Relaxed structures from a DFT study of C on Ge's site in GeO2 (P3121)

They can include metastable forms and reference structures, such as a clean host or a free molecule. Learned potentials proposed many of the starting structures, and made any amorphous part.

A periodic cell (CGe23O48, charge +1, atomic moments summing to 0.8 μB), relaxed in DD-RSH-CAM:
72
Lattice="-4.9875 -8.6387 0 -9.9751 0 0 0 0 -11.3487" pbc="T T T"
Ge -13.484 -6.453 -11.258
Ge -6.177 -1.944 -11.235
O -9.254 -4.732 -10.897
O -1.795 -0.387 -10.799
O -4.133 -4.994 -10.62
O -6.917 -0.481 -10.562
O -8.769 -7.314 -9.998
O -6.182 -3.121 -9.996
O -11.26 -2.974 -10.017
O -13.303 -7.531 -9.851
Ge -10.208 -4.245 -9.55
Ge -7.791 -8.63 -9.454
C -12.474 -8.515 -9.509
Ge -5.201 -4.414 -9.404
O -8.449 -0.936 -8.952
O -6.271 -5.657 -8.894
O -11.169 -5.51 -8.906
O -3.768 -1.321 -8.925
O -11.661 -8.232 -8.488
O -9.1 -3.651 -8.345
O -6.787 -8.24 -8.104
O -4.264 -3.908 -8.044
Ge -11.142 -6.724 -7.7
Ge -3.612 -2.386 -7.572
Ge -6.202 -6.722 -7.539
Ge -8.536 -2.296 -7.52
O -9.562 -7.033 -7.085
O -4.583 -6.917 -7.001
O -1.989 -2.592 -7.027
O -6.945 -2.546 -7.012
O -9.526 -1.552 -6.36
O -12.023 -6.232 -6.312
O -7.107 -6.071 -6.229
O -4.45 -1.744 -6.205
Ge -8.725 -6.349 -5.722
Ge -3.652 -6.325 -5.681
Ge -1.143 -1.883 -5.703
Ge -6.041 -1.994 -5.621
O -9.357 -4.809 -5.261
O -4.156 -4.794 -5.069
O -6.698 -0.496 -5.115
O -1.794 -0.402 -5.13
O -13.689 -7.397 -4.338
O -8.792 -7.353 -4.326
O -6.211 -3.127 -4.344
O -11.098 -2.936 -4.346
Ge -7.76 -8.618 -3.764
Ge -10.175 -4.291 -3.824
Ge -7.673 -0.009 -3.776
Ge -5.175 -4.369 -3.735
O -6.091 -5.718 -3.199
O -11.205 -5.535 -3.228
O -8.709 -1.264 -3.231
O -3.82 -1.244 -3.233
O -9.158 -3.862 -2.493
O -11.68 -8.162 -2.448
O -6.762 -8.226 -2.412
O -4.369 -3.807 -2.315
Ge -11.05 -6.653 -1.927
Ge -8.652 -2.332 -1.883
Ge -6.075 -6.757 -1.819
Ge -3.758 -2.267 -1.846
O -9.438 -6.901 -1.383
O -2.142 -2.543 -1.331
O -7.044 -2.45 -1.276
O -4.508 -7.098 -1.155
O -9.575 -1.742 -0.555
O -11.929 -6.114 -0.538
O -6.974 -6.047 -0.528
O -4.615 -1.573 -0.501
Ge -8.601 -6.263 -0.016
Ge -1.226 -1.904 -0.028

A periodic cell (CGe23O48, charge +3, atomic moments summing to 0.9 μB), relaxed in r2SCAN:
72
Lattice="-4.9875 -8.6387 0 -9.9751 0 0 0 0 -11.3487" pbc="T T T"
Ge -6.055 -1.977 -11.265
O -9.258 -4.781 -11.147
O -4.113 -4.815 -10.768
O -6.913 -0.416 -10.776
O -1.683 -0.315 -10.774
O -11.399 -3.084 -10.153
O -8.851 -7.33 -10.062
Ge -10.598 -4.614 -10.056
O -13.258 -7.494 -9.997
O -6.236 -3.036 -9.893
C -12.274 -8.313 -9.808
Ge -2.846 -0.019 -9.475
Ge -5.207 -4.395 -9.441
O -11.567 -5.71 -9.109
O -6.268 -5.74 -9.063
O -3.868 -1.384 -9.044
O -11.694 -8.362 -8.644
O -9.436 -4.45 -8.444
O -9.236 -3.18 -8.161
O -6.961 -8.26 -7.993
O -4.258 -3.994 -8.009
Ge -11.307 -6.787 -7.737
Ge -6.244 -6.712 -7.595
Ge -3.654 -2.392 -7.606
O -9.651 -7.007 -7.185
O -1.967 -2.516 -7.094
O -4.623 -6.995 -7.009
O -6.979 -2.794 -6.66
O -7.186 -5.829 -6.367
Ge -8.66 -3.022 -6.376
O -12.077 -6.155 -6.316
O -4.436 -1.612 -6.22
O -9.559 -1.613 -5.918
Ge -8.783 -6.278 -5.837
Ge -3.754 -6.232 -5.686
Ge -1.345 -1.733 -5.647
Ge -5.99 -1.865 -5.473
O -9.341 -4.483 -5.431
O -4.253 -4.616 -5.195
O -6.732 -0.3 -5.173
O -1.923 -0.15 -5.193
O -8.904 -7.086 -4.296
O -11.497 -2.883 -4.298
O -13.795 -7.225 -4.232
O -6.164 -2.863 -4.037
Ge -12.728 -8.537 -3.766
Ge -10.358 -4.091 -3.786
Ge -7.863 -8.43 -3.737
Ge -5.15 -4.267 -3.708
O -11.21 -5.564 -3.401
O -6.173 -5.628 -3.287
O -8.743 -1.246 -3.251
O -3.92 -1.139 -3.294
O -9.157 -3.846 -2.549
O -6.763 -8.193 -2.385
O -11.722 -8.147 -2.364
O -4.127 -3.876 -2.325
Ge -10.955 -6.622 -1.998
Ge -5.988 -6.692 -1.901
Ge -8.56 -2.312 -1.866
Ge -3.643 -2.229 -1.921
O -9.295 -6.989 -1.562
O -1.936 -2.408 -1.528
O -4.335 -7.048 -1.36
O -6.914 -2.58 -1.315
O -6.802 -6.001 -0.49
O -11.752 -5.925 -0.516
O -4.44 -1.58 -0.463
O -9.401 -1.732 -0.429
Ge -13.435 -6.296 -0.051
Ge -8.477 -6.341 -0.131
Ge -1.138 -1.85 -0.068

A periodic cell (CGe23O48, charge +3, atomic moments summing to 0.9 μB), relaxed in r2SCAN:
72
Lattice="-4.9875 -8.6387 0 -9.9751 0 0 0 0 -11.3487" pbc="T T T"
Ge -6.043 -1.979 -11.277
O -9.258 -4.773 -11.133
O -4.103 -4.816 -10.772
O -6.907 -0.407 -10.782
O -1.683 -0.316 -10.778
O -8.851 -7.331 -10.07
O -11.387 -3.072 -10.126
O -13.266 -7.498 -9.991
Ge -10.565 -4.588 -10.009
O -6.219 -3.028 -9.898
C -12.275 -8.321 -9.816
Ge -2.84 -0.012 -9.477
Ge -5.194 -4.396 -9.445
O -11.538 -5.731 -9.127
O -6.267 -5.727 -9.057
O -3.853 -1.385 -9.051
O -11.708 -8.383 -8.632
O -9.428 -4.419 -8.423
O -9.261 -3.15 -8.117
O -6.963 -8.248 -7.993
O -4.243 -3.995 -8.012
Ge -11.309 -6.805 -7.742
Ge -6.253 -6.699 -7.587
Ge -3.635 -2.393 -7.616
O -9.65 -7.007 -7.183
O -1.951 -2.51 -7.091
O -4.626 -6.977 -7.011
O -6.983 -2.783 -6.682
O -7.196 -5.82 -6.36
O -12.071 -6.146 -6.325
Ge -8.656 -3.008 -6.347
O -4.423 -1.618 -6.228
O -9.557 -1.6 -5.89
Ge -8.798 -6.263 -5.828
Ge -3.746 -6.229 -5.685
Ge -1.348 -1.728 -5.634
Ge -5.98 -1.87 -5.493
O -9.354 -4.48 -5.414
O -4.237 -4.615 -5.185
O -6.741 -0.312 -5.197
O -1.933 -0.144 -5.194
O -8.918 -7.087 -4.294
O -11.512 -2.886 -4.29
O -13.791 -7.234 -4.24
O -6.176 -2.874 -4.064
Ge -12.729 -8.553 -3.782
Ge -10.373 -4.095 -3.775
Ge -7.874 -8.423 -3.737
Ge -5.155 -4.268 -3.709
O -11.22 -5.573 -3.407
O -6.172 -5.635 -3.293
O -3.911 -1.149 -3.297
O -8.754 -1.248 -3.248
O -9.168 -3.845 -2.542
O -11.705 -8.177 -2.393
O -6.774 -8.192 -2.384
O -4.144 -3.871 -2.321
Ge -10.966 -6.642 -2.013
Ge -5.994 -6.694 -1.9
Ge -8.563 -2.311 -1.861
Ge -3.629 -2.234 -1.924
O -9.301 -6.985 -1.572
O -1.924 -2.426 -1.521
O -4.348 -7.06 -1.359
O -6.909 -2.57 -1.328
O -11.769 -5.955 -0.548
O -6.816 -5.995 -0.498
O -4.428 -1.579 -0.468
O -9.397 -1.747 -0.415
Ge -13.437 -6.306 -0.056
Ge -8.491 -6.337 -0.138
Ge -1.137 -1.856 -0.057

A periodic cell (CGe23O48, charge +1, atomic moments summing to 0.8 μB), relaxed in r2SCAN:
72
Lattice="-4.9875 -8.6387 0 -9.9751 0 0 0 0 -11.3487" pbc="T T T"
Ge -13.537 -6.377 -11.261
O -6.637 -0.385 -11.002
O -9.254 -4.673 -10.916
O -1.768 -0.317 -10.924
O -4.181 -4.843 -10.726
O -8.822 -7.311 -9.955
O -6.277 -3.033 -10
O -11.279 -2.884 -10.003
O -13.638 -7.481 -9.763
Ge -10.213 -4.188 -9.523
Ge -2.791 -0.022 -9.509
Ge -5.266 -4.351 -9.414
C -13.087 -8.339 -8.989
O -6.321 -5.677 -8.954
O -11.278 -5.481 -8.963
O -3.824 -1.354 -8.997
O -8.686 -0.859 -8.875
O -12.023 -8.122 -8.269
O -9.108 -3.68 -8.245
O -6.767 -8.319 -8.099
O -4.268 -3.953 -8.016
Ge -6.195 -6.748 -7.557
Ge -11.195 -6.595 -7.626
Ge -3.595 -2.386 -7.578
Ge -8.524 -2.179 -7.576
O -9.582 -7.05 -7.113
O -4.519 -6.981 -7.06
O -1.91 -2.617 -7.114
O -6.864 -2.461 -7.124
O -7.068 -6.074 -6.188
O -12.019 -6.043 -6.192
O -9.425 -1.583 -6.196
O -4.372 -1.691 -6.149
Ge -8.736 -6.343 -5.704
Ge -3.706 -6.283 -5.657
Ge -1.119 -1.911 -5.7
Ge -6.04 -1.914 -5.646
O -9.383 -4.767 -5.27
O -4.315 -4.706 -5.203
O -1.764 -0.351 -5.2
O -6.71 -0.349 -5.183
O -8.863 -7.363 -4.275
O -11.273 -2.971 -4.3
O -6.306 -3.013 -4.289
O -13.797 -7.331 -4.245
Ge -10.277 -4.335 -3.804
Ge -5.268 -4.342 -3.762
Ge -7.746 -0.019 -3.788
Ge -2.77 -0.01 -3.788
O -6.237 -5.716 -3.252
O -8.775 -1.365 -3.329
O -3.801 -1.358 -3.309
O -11.334 -5.635 -3.243
O -11.749 -8.301 -2.358
O -6.754 -8.298 -2.375
O -9.201 -3.991 -2.446
O -4.199 -4.01 -2.397
Ge -11.083 -6.74 -1.888
Ge -8.584 -2.425 -1.931
Ge -3.54 -2.444 -1.944
Ge -6.098 -6.756 -1.831
O -6.895 -2.666 -1.47
O -1.85 -2.621 -1.488
O -9.402 -6.95 -1.427
O -4.47 -7.122 -1.214
O -6.936 -6.005 -0.473
O -4.331 -1.853 -0.481
O -9.367 -1.722 -0.506
O -11.885 -6.153 -0.412
Ge -6.032 -2.022 -0.075
Ge -1.097 -1.865 -0.083
Ge -8.615 -6.251 -0.007

A periodic cell (CGe23O48, charge +2), relaxed in r2SCAN:
72
Lattice="-4.9875 -8.6387 0 -9.9751 0 0 0 0 -11.3487" pbc="T T T"
Ge -8.565 -6.296 -11.321
Ge -5.957 -2.102 -11.278
Ge -11.043 -1.923 -11.321
O -9.211 -4.72 -10.868
O -1.747 -0.37 -10.859
O -4.236 -4.585 -10.834
O -13.007 -8.29 -10.389
O -6.101 -0.609 -10.171
O -6.425 -3.18 -9.986
O -8.807 -7.371 -9.935
O -13.768 -7.126 -9.942
O -11.112 -2.885 -9.834
C -11.963 -8.544 -9.617
Ge -10.2 -4.332 -9.473
Ge -2.801 -0.099 -9.468
Ge -5.317 -4.438 -9.434
O -6.277 -5.852 -9.059
O -11.346 -5.619 -9.062
O -3.776 -1.497 -9.025
O -11.89 -8.178 -8.392
O -6.85 -8.395 -8.005
O -9.159 -4.244 -8.045
O -4.393 -4.044 -7.989
Ge -6.186 -6.825 -7.589
Ge -11.232 -6.638 -7.649
Ge -3.716 -2.477 -7.562
O -9.631 -7.074 -7.063
O -4.544 -7.016 -7.018
O -2.085 -2.768 -6.969
O -7.046 -2.908 -6.765
Ge -8.73 -3.315 -6.647
O -7.094 -6.002 -6.3
O -4.559 -1.646 -6.251
O -12.044 -6.043 -6.233
O -9.575 -1.862 -6.176
Ge -8.706 -6.375 -5.743
Ge -3.738 -6.223 -5.673
Ge -1.295 -1.915 -5.654
Ge -6.141 -1.942 -5.564
O -9.225 -4.618 -5.317
O -4.317 -4.633 -5.191
O -6.841 -0.361 -5.236
O -1.855 -0.318 -5.207
O -8.839 -7.257 -4.241
O -13.801 -7.228 -4.229
O -11.331 -2.949 -4.21
O -6.229 -2.883 -4.076
Ge -12.757 -8.569 -3.786
Ge -7.784 -8.6 -3.744
Ge -5.231 -4.29 -3.715
Ge -10.212 -4.2 -3.744
O -11.122 -5.642 -3.384
O -6.299 -5.618 -3.286
O -8.795 -1.274 -3.287
O -3.778 -1.336 -3.264
O -9.065 -3.897 -2.46
O -6.733 -8.257 -2.382
O -11.721 -8.211 -2.401
O -4.16 -3.985 -2.34
Ge -11.034 -6.665 -1.936
Ge -6.107 -6.688 -1.895
Ge -3.523 -2.407 -1.88
Ge -8.55 -2.3 -1.877
O -9.394 -6.966 -1.387
O -4.422 -6.914 -1.427
O -1.855 -2.667 -1.371
O -6.86 -2.385 -1.387
O -11.893 -5.943 -0.561
O -6.905 -6.009 -0.477
O -9.359 -1.722 -0.433
O -4.331 -1.746 -0.444
Ge -3.606 -6.095 -0.11
